Crystal record: Hf4NiPd7Al4 (P-43m)

Hf4NiPd7Al4 was derived from HfPd2Sn (Fm-3m) by replacing 12.5% of the Pd by Ni in an ordered pattern, then replacing Sn by Al.

Method
The geometry is from r2SCAN (our DFT code, 500 eV cutoff) under symmetry constraints. Values from the hybrid HSE06 (our DFT code) and the machine-learned potential MACE-MPA-0 follow a separate relaxation.

Computing times, on virtual CPUs of a shared AMD EPYC server
Method | k-points | One run
r2SCAN (our DFT code) | 5×5×5 | 71 s on 1 CPU
r2SCAN (VASP) | 5×5×5 | not given
MGGAC (VASP) | 5×5×5 | not given
r2SCAN+rVV10 (our DFT code) | 5×5×5 | 40 s on 1 CPU
HSE06 (our DFT code) | 5×5×5 | 79 s on 8 CPUs
MACE-MPA-0 | n/a | under 1 s on 1 CPU
One run is the wall time to compute the 16-atom cell from scratch, at fixed geometry with those k-points, plus any analysis of its bands, orbitals and charges, which differs between methods.

The properties listed below are for a state with no moment on Ni. HSE06 tends to make a metal's bands too wide and its moments too large, so a GGA is often nearer to measurement. The density of states is a broadened average over interpolated bands, and can be 20% or more from the value at the Fermi level itself.

Properties
Formation energy (eV/atom): r2SCAN gives −0.808, HSE06 gives −0.914, MACE-MPA-0 gives −0.796
Volume per atom (Å³): r2SCAN gives 15.98, HSE06 gives 16.05, MACE-MPA-0 gives 16.28
Bulk modulus (GPa): MACE-MPA-0 gives 145
Density of states within 0.4 eV of E_F (states/eV per atom): r2SCAN gives 0.54, HSE06 gives 0.46

It has no band gap in r2SCAN, and the states at the Fermi level are mainly Hf d and Pd d. It has none in HSE06 either.

Stability
At 0 K, MACE-MPA-0 finds no imaginary vibration at the zone centre.

Structure
The crystal is cubic (P-43m). Its primitive cell in extended XYZ format, in Å:
16
Lattice="0 6.3468 0 0 0 6.3468 6.3468 0 0" pbc="T T T"
Ni 1.587 1.587 1.587
Pd 4.76 1.587 4.76
Pd 4.76 4.76 1.587
Pd 1.587 4.76 4.76
Pd 4.76 4.76 4.76
Pd 1.587 4.76 1.587
Pd 1.587 1.587 4.76
Pd 4.76 1.587 1.587
Al 3.162 3.162 3.162
Al 0.011 3.162 0.011
Al 0.011 0.011 3.162
Al 3.162 0.011 0.011
Hf 0.034 0.034 0.034
Hf 3.139 0.034 3.139
Hf 3.139 3.139 0.034
Hf 0.034 3.139 3.139